Relaxed structures: SrRuO3

Biaxial strain was applied to SrRuO3 in the (001) plane. Positive strain is tensile. Indices refer to the conventional cell of the ordered crystal (I4/mcm). The atoms and the rest of the lattice relaxed, so that the only stress is the imposed one.

SrRuO3 (I4/mcm), +0.75% biaxial strain in the (001) plane, spin-polarized, relaxed in PBEsol (VASP):
{"group": "I4/mcm", "cell": {"a": 5.53, "c": 7.861}, "sites": [["O", "4a", 0, 0, 0.25], ["O", "8h", 0.2058, 0.2942, 0.5], ["Ru", "4c", 0, 0, 0], ["Sr", "4b", 0, 0.5, 0.25]]}

SrRuO3 (I4/mcm), +1.5% biaxial strain in the (001) plane, spin-polarized, relaxed in PBEsol (VASP):
{"group": "I4/mcm", "cell": {"a": 5.571, "c": 7.805}, "sites": [["O", "4a", 0, 0, 0.25], ["O", "8h", 0.2073, 0.2927, 0.5], ["Ru", "4c", 0, 0, 0], ["Sr", "4b", 0, 0.5, 0.25]]}

SrRuO3 (I4/mcm), +2.25% biaxial strain in the (001) plane, spin-polarized, relaxed in PBEsol (VASP):
{"group": "I4/mcm", "cell": {"a": 5.612, "c": 7.664}, "sites": [["O", "4a", 0, 0, 0.25], ["O", "8h", 0.2046, 0.2954, 0.5], ["Ru", "4c", 0, 0, 0], ["Sr", "4b", 0, 0.5, 0.25]]}

SrRuO3 (I4/mcm), +2.25% biaxial strain in the (001) plane, other dimensions held, spin-polarized, relaxed in PBEsol (VASP):
{"group": "I4/mcm", "cell": {"a": 5.612, "c": 7.911}, "sites": [["O", "4a", 0, 0, 0.25], ["O", "8h", 0.2079, 0.2921, 0.5], ["Ru", "4c", 0, 0, 0], ["Sr", "4b", 0, 0.5, 0.25]]}
